Relaxed structures: Sb4S3Te3

Films of Sb4S3Te3 with (010) faces were cut to different thicknesses. Each has the bulk's composition, and bare surfaces. Indices refer to the conventional cell of the ordered crystal (Cm). The in-plane lattice was held at the bulk's, and all atoms relaxed.

Sb4S3Te3 (Cm), relaxed in PBEsol (VASP):
{"group": "Cm", "cell": {"a": 19.821, "b": 4.076, "c": 6.981, "beta": 99.58}, "sites": [["S", "2a", 0.1706, 0, 0.4106], ["S", "2a", 0.3403, 0, 0.1023], ["S", "2a", 0.4998, 0, 0.4941], ["Sb", "2a", 0.0957, 0.5, 0.2249], ["Sb", "2a", 0.0982, 0, 0.6872], ["Sb", "2a", 0.3927, 0, 0.7893], ["Sb", "2a", 0.413, 0.5, 0.3031], ["Te", "2a", 0.0017, 0, 0.9959], ["Te", "2a", 0.1853, 0.5, 0.9133], ["Te", "2a", 0.3027, 0.5, 0.5793]]}

The (010) surface of Sb4S3Te3 (Cm), 4.1 Å film, relaxed in PBEsol (VASP):
20
Lattice="6.9819 -0.0005 0 -3.2884 19.549 0 0 0 15.0422" pbc="T T F"
Te -1.59 9.838 5.294
Sb 1.298 7.988 5.546
Sb 2.505 11.565 5.712
S 3.333 6.543 5.823
Te 0.4 13.461 6.173
Te -0.091 6.275 7.206
S 1.828 9.729 7.247
Sb 4.608 7.972 7.278
S 3.765 12.825 7.357
Sb -1.08 11.547 7.478
Sb 0.565 1.772 7.564
S 5.409 3.051 7.685
Te -1.735 16.049 7.837
Sb 2.964 17.746 7.764
S 0.184 19.503 7.795
Te 2.044 3.687 8.87
S 1.689 16.317 9.219
Sb 4.149 1.79 9.33
Sb -0.346 17.763 9.496
Te 0.054 0.064 9.748

The (010) surface of Sb4S3Te3 (Cm), 6.1 Å film, relaxed in PBEsol (VASP):
30
Lattice="6.9819 -0.0005 0 -3.2884 19.549 0 0 0 17.0845" pbc="T T F"
Te 1.253 13.999 5.473
Te -1.466 11.232 6.199
Te -1.734 15.229 6.429
Sb 2.592 16.383 6.406
Sb 0.888 1.186 6.54
Sb 2.754 11.78 6.48
Sb 0.75 8.723 6.578
S 5.863 2.392 6.672
S 2.92 7.607 6.694
S 0.411 18.802 6.709
Sb 4.62 0.88 8.542
Te 2.304 2.734 8.542
Te -0.714 7.136 8.542
Sb 3.953 8.962 8.542
S 1.235 10.25 8.542
S 3.336 13.104 8.542
Sb -1.053 13.165 8.542
S 1.573 15.599 8.542
Sb -0.517 17.362 8.542
Te 3.778 18.691 8.542
S 5.863 2.392 10.413
S 2.92 7.607 10.39
S 0.411 18.802 10.376
Sb 0.888 1.186 10.544
Sb 0.75 8.723 10.507
Sb 2.754 11.78 10.604
Te -1.734 15.229 10.655
Sb 2.592 16.383 10.679
Te -1.466 11.232 10.885
Te 1.253 13.999 11.611

The (010) surface of Sb4S3Te3 (Cm), 8.2 Å film, relaxed in PBEsol (VASP):
40
Lattice="6.9819 -0.0005 0 -3.2884 19.549 0 0 0 19.1267" pbc="T T F"
S 3.826 7.341 4.526
Sb 1.745 8.72 4.712
Te -0.974 10.558 5.395
Te 0.386 6.641 5.982
Sb 3.294 12.101 5.958
Sb 4.945 8.138 6.528
S 4.922 2.264 6.766
S 2.473 9.897 6.797
Sb 0.134 1.091 7.022
Te 1.133 13.875 7.012
S -0.423 18.941 7.905
S 4.349 12.775 8.046
Sb -0.365 11.704 8.056
Te 1.443 3.262 8.222
Sb 2.195 16.756 8.3
S 2.685 6.68 8.694
Sb 3.806 1.53 8.798
Sb 0.652 8.186 8.941
Te -2.334 15.684 9.253
Te 3.044 19.339 9.39
Te 4.688 9.565 9.737
Te -0.69 5.909 9.873
Sb -0.992 17.961 10.186
Sb 2.161 11.304 10.328
S 1.041 16.455 10.432
Sb 3.839 6.982 10.827
Te -0.201 13.037 10.904
Sb 1.279 1.929 11.07
S 5.993 3.001 11.081
S 1.221 9.167 11.222
Te 2.777 4.101 12.114
Sb -1.51 10.866 12.104
S 4.117 0.123 12.33
S 3.278 12.038 12.361
Sb 3.301 17.913 12.599
Te -1.258 16.416 13.145
Sb 4.938 2.326 13.169
Te 0.67 0.783 13.732
Sb 0.101 18.495 14.415
S 2.182 17.115 14.6
